Relaxed structures: GaAs

Shear strain was applied to GaAs between [0001] and [1-100]. The strain is the decrease of the right angle between them, in hundredths of a radian. Only the atoms relaxed in the strained cells.

GaAs (P63mc), relaxed in r2SCAN+D4 (VASP):
{"group": "P6_3mc", "cell": {"a": 3.977, "c": 6.563}, "sites": [["As", "2b", "1/3", "2/3", 0.3738], ["Ga", "2b", "1/3", "2/3", 0.0001]]}

GaAs (P63mc), +1.8% shear strain between [0001] and [1-100], relaxed in HSE06 (VASP):
{"group": "Cm", "cell": {"a": 6.931, "b": 4.002, "c": 6.593, "beta": 91.03}, "sites": [["As", "2a", 0.1661, 0.5, 0.374], ["As", "2a", 0.3326, 0, 0.874], ["Ga", "2a", 0.1673, 0.5, 0.9999], ["Ga", "2a", 0.334, 0, 0.4999]]}

GaAs (P63mc), +1.8% shear strain between [0001] and [1-100], relaxed in PBEsol (GPAW):
{"group": "Cm", "cell": {"a": 6.947, "b": 4.01, "c": 6.61, "beta": 91.03}, "sites": [["As", "2a", 0.166, 0.5, 0.3739], ["As", "2a", 0.3326, 0, 0.8739], ["Ga", "2a", 0.1673, 0.5, 0], ["Ga", "2a", 0.3341, 0, 0.5]]}

GaAs (P63mc), +1.8% shear strain between [0001] and [1-100], relaxed in r2SCAN (VASP):
{"group": "Cm", "cell": {"a": 6.917, "b": 3.993, "c": 6.589, "beta": 91.03}, "sites": [["As", "2a", 0.166, 0.5, 0.3738], ["As", "2a", 0.3326, 0, 0.8738], ["Ga", "2a", 0.1673, 0.5, 0.0001], ["Ga", "2a", 0.334, 0, 0.5001]]}

GaAs (P63mc), +1.8% shear strain between [0001] and [1-100], relaxed in r2SCAN+D4 (VASP):
{"group": "Cm", "cell": {"a": 6.889, "b": 3.977, "c": 6.563, "beta": 91.03}, "sites": [["As", "2a", 0.166, 0.5, 0.3738], ["As", "2a", 0.3326, 0, 0.8738], ["Ga", "2a", 0.1673, 0.5, 0.0001], ["Ga", "2a", 0.3341, 0, 0.5001]]}

GaAs (P63mc), +1.8% shear strain between [0001] and [1-100], relaxed in PBEsol+D3(BJ) (SIESTA):
{"group": "Cm", "cell": {"a": 6.887, "b": 3.976, "c": 6.551, "beta": 91.03}, "sites": [["As", "2a", 0.166, 0.5, 0.3739], ["As", "2a", 0.3325, 0, 0.8739], ["Ga", "2a", 0.1673, 0.5, 0], ["Ga", "2a", 0.3341, 0, 0.5]]}

GaAs (P63mc), +3.6% shear strain between [0001] and [1-100], relaxed in HSE06 (VASP):
{"group": "Cm", "cell": {"a": 6.932, "b": 4.002, "c": 6.594, "beta": 92.06}, "sites": [["As", "2a", 0.1656, 0.5, 0.374], ["As", "2a", 0.3318, 0, 0.874], ["Ga", "2a", 0.1678, 0.5, 0.9999], ["Ga", "2a", 0.3347, 0, 0.4999]]}

GaAs (P63mc), +3.6% shear strain between [0001] and [1-100], relaxed in PBEsol (GPAW):
{"group": "Cm", "cell": {"a": 6.947, "b": 4.01, "c": 6.61, "beta": 92.06}, "sites": [["As", "2a", 0.1656, 0.5, 0.3739], ["As", "2a", 0.3316, 0, 0.8739], ["Ga", "2a", 0.1679, 0.5, 0], ["Ga", "2a", 0.3349, 0, 0.5]]}

GaAs (P63mc), +3.6% shear strain between [0001] and [1-100], relaxed in r2SCAN (VASP):
{"group": "Cm", "cell": {"a": 6.918, "b": 3.993, "c": 6.59, "beta": 92.06}, "sites": [["As", "2a", 0.1657, 0.5, 0.3738], ["As", "2a", 0.3317, 0, 0.8738], ["Ga", "2a", 0.1678, 0.5, 0.0001], ["Ga", "2a", 0.3349, 0, 0.5002]]}

GaAs (P63mc), +3.6% shear strain between [0001] and [1-100], relaxed in r2SCAN+D4 (VASP):
{"group": "Cm", "cell": {"a": 6.89, "b": 3.977, "c": 6.564, "beta": 92.06}, "sites": [["As", "2a", 0.1657, 0.5, 0.3737], ["As", "2a", 0.3316, 0, 0.8737], ["Ga", "2a", 0.1677, 0.5, 0.0001], ["Ga", "2a", 0.335, 0, 0.5002]]}

GaAs (P63mc), +3.6% shear strain between [0001] and [1-100], relaxed in PBEsol+D3(BJ) (SIESTA):
{"group": "Cm", "cell": {"a": 6.888, "b": 3.976, "c": 6.551, "beta": 92.06}, "sites": [["As", "2a", 0.1656, 0.5, 0.3739], ["As", "2a", 0.3315, 0, 0.8739], ["Ga", "2a", 0.1678, 0.5, 0], ["Ga", "2a", 0.335, 0, 0.5]]}

GaAs (P63mc), +5.4% shear strain between [0001] and [1-100], relaxed in HSE06 (VASP):
{"group": "Cm", "cell": {"a": 6.934, "b": 4.002, "c": 6.595, "beta": 93.09}, "sites": [["As", "2a", 0.1653, 0.5, 0.374], ["As", "2a", 0.3308, 0, 0.8739], ["Ga", "2a", 0.1683, 0.5, 0.9999], ["Ga", "2a", 0.3356, 0, 0.5]]}

GaAs (P63mc), +5.4% shear strain between [0001] and [1-100], relaxed in PBEsol (GPAW):
{"group": "Cm", "cell": {"a": 6.949, "b": 4.01, "c": 6.612, "beta": 93.09}, "sites": [["As", "2a", 0.1652, 0.5, 0.3739], ["As", "2a", 0.3306, 0, 0.8738], ["Ga", "2a", 0.1683, 0.5, 0], ["Ga", "2a", 0.3359, 0, 0.5001]]}

GaAs (P63mc), +5.4% shear strain between [0001] and [1-100], relaxed in r2SCAN (VASP):
{"group": "Cm", "cell": {"a": 6.919, "b": 3.993, "c": 6.591, "beta": 93.09}, "sites": [["As", "2a", 0.1655, 0.5, 0.3737], ["As", "2a", 0.3306, 0, 0.8737], ["Ga", "2a", 0.1681, 0.5, 0.0001], ["Ga", "2a", 0.3359, 0, 0.5003]]}

GaAs (P63mc), +5.4% shear strain between [0001] and [1-100], relaxed in LDA (VASP):
{"group": "Cm", "cell": {"a": 6.852, "b": 3.955, "c": 6.525, "beta": 93.09}, "sites": [["As", "2a", 0.1652, 0.5, 0.3738], ["As", "2a", 0.3306, 0, 0.8737], ["Ga", "2a", 0.1683, 0.5, 0.0001], ["Ga", "2a", 0.3358, 0, 0.5002]]}

GaAs (P63mc), +5.4% shear strain between [0001] and [1-100], relaxed in r2SCAN+D4 (VASP):
{"group": "Cm", "cell": {"a": 6.891, "b": 3.977, "c": 6.566, "beta": 93.09}, "sites": [["As", "2a", 0.1655, 0.5, 0.3737], ["As", "2a", 0.3305, 0, 0.8737], ["Ga", "2a", 0.1681, 0.5, 0.0001], ["Ga", "2a", 0.336, 0, 0.5003]]}

GaAs (P63mc), +5.4% shear strain between [0001] and [1-100], relaxed in PBEsol+D3(BJ) (SIESTA):
{"group": "Cm", "cell": {"a": 6.889, "b": 3.976, "c": 6.553, "beta": 93.09}, "sites": [["As", "2a", 0.1653, 0.5, 0.3739], ["As", "2a", 0.3303, 0, 0.8738], ["Ga", "2a", 0.1682, 0.5, 0], ["Ga", "2a", 0.3362, 0, 0.5001]]}
